Relaxed structures: ScAlN2

One point defect at a time was put into ScAlN2: N vacancy (next to 2 Al and 4 Sc); N vacancy (next to 4 Al and 2 Sc); Al vacancy. The perfect cell has 32 atoms. Its lattice was held, and the atoms relaxed.

A neutral Al vacancy in ScAlN2 (P4/mmm), 32-atom cell, spin-polarized, relaxed in r2SCAN:
{"group": "I4/mmm", "cell": {"a": 8.612, "c": 8.637}, "sites": [["Al", "2b", 0, 0, 0.5], ["Al", "4c", 0, 0.5, 0], ["Al", "8h", 0.2486, 0.2486, 0], ["N", "4d", 0, 0.5, 0.25], ["N", "4e", 0, 0, 0.2787], ["N", "8f", 0.25, 0.25, 0.25], ["N", "8i", 0, 0.2746, 0], ["N", "8j", 0, 0.253, 0.5], ["Sc", "16n", 0, 0.2467, 0.2452]]}
